RbGd2Si4 (Ima2)

The starting structure is that of Na2BaSi4 (Ima2), with Na replaced by Gd, and Ba replaced by Rb.

Method
VASP relaxed the atoms and the lattice in PBE+U, with PBE PAW potentials (Si, Rb_sv, Gd), a 520 eV cutoff, Gaussian smearing of 0.1 eV, U = 6 eV on Gd f and 4×4×4 k-points along the computed cell's own vectors. The spins are collinear and spin–orbit coupling is left out, so no moment has an orbital part. An atom's moment is the part within a sphere round it, so the atoms' moments needn't add up to the cell's. In a test, a search of spin orders like the one below ended with antiparallel spins for three in four known antiferromagnets, and with parallel ones for seven in eight ferromagnets.

Computing times, on virtual CPUs of a shared Intel Xeon server
Method | k-points | Work | Runs | Total CPU time
PBE+U (VASP) | 4×4×4 | 1 cell of 28 atoms, relaxed | 7 | 92 h
A total includes any relaxation, mostly from another method's geometry, and further runs for band edges, spin states, other properties or references, whose cells and meshes can differ.

A machine-learned potential finds that the relaxed structure, once disturbed, distorts and gains about 76 meV per atom or more. The PBE+U formation energy is against the pure elements, each relaxed by the same method, and has no fitted corrections. In a test on known compounds, such values lay typically 0.05 eV per atom from measured enthalpies, and over 0.18 in one case of ten. It doesn't show whether the crystal is stable against other compounds.

Structure
The crystal is orthorhombic, Ima2 (No. 46), with a = 9.722 Å, b = 18.170 Å, c = 8.074 Å. These and the sites are of the conventional cell, and the computed one has 28 atoms.

Element | Site | Position | Spin moment in PBE+U (μB)
Si | 4b | 1/4, 0.1519, 0.1085 | −0.02
Si | 8c | 0.0527, 0.1376, 0.2967 | −0.04
Si | 8c | 0.1210, 0.6506, 0.1817 | −0.02
Si | 4b | 1/4, 0.0460, 0.2913 | −0.01
Si | 4b | 1/4, 0.5367, 0.1904 | −0.01
Si | 4b | 1/4, 0.6244, 0.4363 | −0.01
Rb | 4a | 0, 0, 0.9901 | 0.00
Rb | 4b | 1/4, 0.3475, 0.1733 | 0.01
Gd | 4a | 0, 0, 0.4908 | 6.97
Gd | 8c | 0.0191, 0.7249, 0.4964 | 6.98
Gd | 4b | 3/4, 0.1206, 0.3157 | 7.00

Results
Net spin moment of the 28-atom cell: PBE+U gives 59.20 μB
Formation energy: PBE+U gives −0.189 eV/atom
Volume: PBE+U gives 25.47 Å³ per atom

In PBE+U the state given has parallel spins, and no gap or one of under 0.1 eV. Its spins started with sizes of 7 μB on Gd. The crystal was first relaxed from a start with parallel spins, and two other patterns of signs were then tried at that geometry. The first state is the one given. The nearest other had antiparallel spins that don't cancel, with a net moment of 44.11 μB for this cell, and lay 2 meV per atom of Gd above it. So small a difference leaves the true order open. The relaxation kept the symmetry of the atoms and their starting spins. Any distortions of under 0.02 Å were then averaged out.